Computed properties of Li2Nb2O3Se3 (R3)

This crystal was modelled from Li2Nb2O3S3 (R3; itself made from LiTaO3 by substitution) by replacing S by Se.

How was it computed?
PBEsol: plane-wave DFT (VASP), gave the structure
SevenNet-l3i5: machine-learned potential, relaxed for itself

Computing times, on virtual CPUs of a shared server
Method | k-points | One run
PBEsol (VASP) | 7×7×7 | 5 min on 1 CPU
SevenNet-l3i5 | n/a | under 1 s on 1 CPU
One run is the wall time to compute the 10-atom cell from scratch, at fixed geometry with those k-points, plus any analysis of its bands, orbitals and charges, which differs between methods.

A machine-learned potential finds that this structure, once disturbed, distorts and gains at least 77 meV per atom.

Where are the atoms?
The crystal is trigonal, R3 (No. 146, hexagonal axes), with a = 5.787 Å, c = 16.478 Å. Its sites are Li 3a (0, 0, 0.7300), 3a (0, 0, 0.1813); O 9b (0.2437, 0.3265, 0.1014); Se 9b (0.0259, 0.3542, 0.2706); Nb 3a (0, 0, 0.0197), 3a (0, 0, 0.4763).

What does the calculation predict?
Method | Band gap (eV) | Formation energy (eV/atom) | Volume per atom (Å³)
PBEsol | 0.08 | −1.515 | 15.93
SevenNet-l3i5 | n/a | −1.462 | 16.85

What is known of its stability?
At 0 K, SevenNet-l3i5 finds it unstable, with imaginary vibration at the zone centre (down to 121i cm⁻¹).